Relaxed structures: In2AsP

In In2AsP, one P atom in 6 (site 1 of 2) was replaced by C or Se. All runs used one cell of 24 atoms, in which the atoms and the lattice relaxed.

In2AsP (P-4m2), relaxed in PBEsol (VASP):
{"group": "P-4m2", "cell": {"a": 4.232, "c": 17.94}, "sites": [["As", "1d", 0, 0, 0.5], ["As", "2f", 0.5, 0.5, 0.3273], ["In", "2g", 0, 0.5, 0.241], ["In", "2g", 0, 0.5, 0.5864], ["In", "2g", 0, 0.5, 0.9198], ["P", "1b", 0.5, 0.5, 0], ["P", "2e", 0, 0, 0.1606]]}

C substituting for P (site 1 of 2) in In2AsP (P-4m2), 1 in 6, relaxed in PBEsol (VASP):
{"group": "I-42m", "cell": {"a": 5.904, "c": 35.516}, "sites": [["As", "4d", 0, 0.5, 0.25], ["As", "4e", 0, 0, 0.16], ["As", "4e", 0, 0, 0.3373], ["C", "2a", 0, 0, 0], ["In", "8i", 0.224, 0.224, 0.9664], ["In", "8i", 0.2435, 0.2435, 0.6163], ["In", "8i", 0.2456, 0.2456, 0.7946], ["P", "2b", 0, 0, 0.5], ["P", "8h", 0, 0.5, 0.076]]}

Se substituting for P (site 1 of 2) in In2AsP (P-4m2), 1 in 6, relaxed in PBEsol (VASP):
{"group": "I-42m", "cell": {"a": 6.034, "c": 36.093}, "sites": [["As", "4d", 0, 0.5, 0.25], ["As", "4e", 0, 0, 0.1647], ["As", "4e", 0, 0, 0.3359], ["In", "8i", 0.2373, 0.2373, 0.4569], ["In", "8i", 0.2487, 0.2487, 0.122], ["In", "8i", 0.249, 0.249, 0.2927], ["P", "2b", 0, 0, 0.5], ["P", "8h", 0, 0.5, 0.0817], ["Se", "2a", 0, 0, 0]]}
